Relaxed structures: In2Al4As5Sb

Hydrostatic pressure was applied to In2Al4As5Sb. The atoms and the lattice relaxed at each pressure.

In2Al4As5Sb (P3m1), relaxed in HSE06 (VASP):
{"group": "P3m1", "cell": {"a": 4.171, "c": 20.459}, "sites": [["Al", "1a", 0, 0, 0.5107], ["Al", "1a", 0, 0, 0.9824], ["Al", "1b", "1/3", "2/3", 0.6678], ["Al", "1c", "2/3", "1/3", 0.8252], ["As", "1a", 0, 0, 0.3911], ["As", "1a", 0, 0, 0.862], ["As", "1b", "1/3", "2/3", 0.5474], ["As", "1c", "2/3", "1/3", 0.2156], ["As", "1c", "2/3", "1/3", 0.7048], ["In", "1b", "1/3", "2/3", 0.1682], ["In", "1c", "2/3", "1/3", 0.344], ["Sb", "1b", "1/3", "2/3", 0.0308]]}

In2Al4As5Sb (P3m1), at 2 GPa, relaxed in HSE06 (VASP):
{"group": "P3m1", "cell": {"a": 4.13, "c": 20.273}, "sites": [["Al", "1a", 0, 0, 0.511], ["Al", "1a", 0, 0, 0.9821], ["Al", "1b", "1/3", "2/3", 0.6679], ["Al", "1c", "2/3", "1/3", 0.8251], ["As", "1a", 0, 0, 0.3914], ["As", "1a", 0, 0, 0.8617], ["As", "1b", "1/3", "2/3", 0.5474], ["As", "1c", "2/3", "1/3", 0.2157], ["As", "1c", "2/3", "1/3", 0.7047], ["In", "1b", "1/3", "2/3", 0.1681], ["In", "1c", "2/3", "1/3", 0.344], ["Sb", "1b", "1/3", "2/3", 0.0309]]}

In2Al4As5Sb (P3m1), at 2 GPa, relaxed in PBEsol (GPAW):
{"group": "P3m1", "cell": {"a": 4.125, "c": 20.222}, "sites": [["Al", "1a", 0, 0, 0.5108], ["Al", "1a", 0, 0, 0.9827], ["Al", "1b", "1/3", "2/3", 0.6679], ["Al", "1c", "2/3", "1/3", 0.8255], ["As", "1a", 0, 0, 0.3908], ["As", "1a", 0, 0, 0.862], ["As", "1b", "1/3", "2/3", 0.547], ["As", "1c", "2/3", "1/3", 0.2155], ["As", "1c", "2/3", "1/3", 0.7046], ["In", "1b", "1/3", "2/3", 0.1681], ["In", "1c", "2/3", "1/3", 0.3435], ["Sb", "1b", "1/3", "2/3", 0.0315]]}

In2Al4As5Sb (P3m1), at 2 GPa, relaxed in r2SCAN (VASP):
{"group": "P3m1", "cell": {"a": 4.132, "c": 20.289}, "sites": [["Al", "1a", 0, 0, 0.5111], ["Al", "1a", 0, 0, 0.9818], ["Al", "1b", "1/3", "2/3", 0.6679], ["Al", "1c", "2/3", "1/3", 0.825], ["As", "1a", 0, 0, 0.3917], ["As", "1a", 0, 0, 0.8615], ["As", "1b", "1/3", "2/3", 0.5475], ["As", "1c", "2/3", "1/3", 0.2159], ["As", "1c", "2/3", "1/3", 0.7047], ["In", "1b", "1/3", "2/3", 0.168], ["In", "1c", "2/3", "1/3", 0.3441], ["Sb", "1b", "1/3", "2/3", 0.0308]]}

In2Al4As5Sb (P3m1), at 4 GPa, relaxed in HSE06 (VASP):
{"group": "P3m1", "cell": {"a": 4.094, "c": 20.108}, "sites": [["Al", "1a", 0, 0, 0.5113], ["Al", "1a", 0, 0, 0.9818], ["Al", "1b", "1/3", "2/3", 0.668], ["Al", "1c", "2/3", "1/3", 0.8251], ["As", "1a", 0, 0, 0.3917], ["As", "1a", 0, 0, 0.8614], ["As", "1b", "1/3", "2/3", 0.5475], ["As", "1c", "2/3", "1/3", 0.2158], ["As", "1c", "2/3", "1/3", 0.7046], ["In", "1b", "1/3", "2/3", 0.1679], ["In", "1c", "2/3", "1/3", 0.344], ["Sb", "1b", "1/3", "2/3", 0.0309]]}

In2Al4As5Sb (P3m1), at 4 GPa, relaxed in PBEsol (GPAW):
{"group": "P3m1", "cell": {"a": 4.088, "c": 20.051}, "sites": [["Al", "1a", 0, 0, 0.5111], ["Al", "1a", 0, 0, 0.9824], ["Al", "1b", "1/3", "2/3", 0.6681], ["Al", "1c", "2/3", "1/3", 0.8254], ["As", "1a", 0, 0, 0.3911], ["As", "1a", 0, 0, 0.8616], ["As", "1b", "1/3", "2/3", 0.5471], ["As", "1c", "2/3", "1/3", 0.2156], ["As", "1c", "2/3", "1/3", 0.7045], ["In", "1b", "1/3", "2/3", 0.1679], ["In", "1c", "2/3", "1/3", 0.3436], ["Sb", "1b", "1/3", "2/3", 0.0316]]}

In2Al4As5Sb (P3m1), at 4 GPa, relaxed in r2SCAN (VASP):
{"group": "P3m1", "cell": {"a": 4.096, "c": 20.125}, "sites": [["Al", "1a", 0, 0, 0.5114], ["Al", "1a", 0, 0, 0.9815], ["Al", "1b", "1/3", "2/3", 0.668], ["Al", "1c", "2/3", "1/3", 0.825], ["As", "1a", 0, 0, 0.392], ["As", "1a", 0, 0, 0.8613], ["As", "1b", "1/3", "2/3", 0.5476], ["As", "1c", "2/3", "1/3", 0.216], ["As", "1c", "2/3", "1/3", 0.7046], ["In", "1b", "1/3", "2/3", 0.1678], ["In", "1c", "2/3", "1/3", 0.344], ["Sb", "1b", "1/3", "2/3", 0.0308]]}

In2Al4As5Sb (P3m1), at 8 GPa, relaxed in HSE06 (VASP):
{"group": "P3m1", "cell": {"a": 4.033, "c": 19.828}, "sites": [["Al", "1a", 0, 0, 0.5119], ["Al", "1a", 0, 0, 0.9812], ["Al", "1b", "1/3", "2/3", 0.6682], ["Al", "1c", "2/3", "1/3", 0.825], ["As", "1a", 0, 0, 0.3922], ["As", "1a", 0, 0, 0.8609], ["As", "1b", "1/3", "2/3", 0.5476], ["As", "1c", "2/3", "1/3", 0.216], ["As", "1c", "2/3", "1/3", 0.7044], ["In", "1b", "1/3", "2/3", 0.1675], ["In", "1c", "2/3", "1/3", 0.344], ["Sb", "1b", "1/3", "2/3", 0.0309]]}

In2Al4As5Sb (P3m1), at 8 GPa, relaxed in PBEsol (GPAW):
{"group": "P3m1", "cell": {"a": 4.025, "c": 19.761}, "sites": [["Al", "1a", 0, 0, 0.5118], ["Al", "1a", 0, 0, 0.9818], ["Al", "1b", "1/3", "2/3", 0.6683], ["Al", "1c", "2/3", "1/3", 0.8254], ["As", "1a", 0, 0, 0.3917], ["As", "1a", 0, 0, 0.861], ["As", "1b", "1/3", "2/3", 0.5472], ["As", "1c", "2/3", "1/3", 0.2158], ["As", "1c", "2/3", "1/3", 0.7043], ["In", "1b", "1/3", "2/3", 0.1675], ["In", "1c", "2/3", "1/3", 0.3436], ["Sb", "1b", "1/3", "2/3", 0.0315]]}

In2Al4As5Sb (P3m1), at 8 GPa, relaxed in r2SCAN (VASP):
{"group": "P3m1", "cell": {"a": 4.034, "c": 19.845}, "sites": [["Al", "1a", 0, 0, 0.512], ["Al", "1a", 0, 0, 0.981], ["Al", "1b", "1/3", "2/3", 0.6682], ["Al", "1c", "2/3", "1/3", 0.8249], ["As", "1a", 0, 0, 0.3925], ["As", "1a", 0, 0, 0.8608], ["As", "1b", "1/3", "2/3", 0.5477], ["As", "1c", "2/3", "1/3", 0.2161], ["As", "1c", "2/3", "1/3", 0.7044], ["In", "1b", "1/3", "2/3", 0.1675], ["In", "1c", "2/3", "1/3", 0.344], ["Sb", "1b", "1/3", "2/3", 0.0309]]}
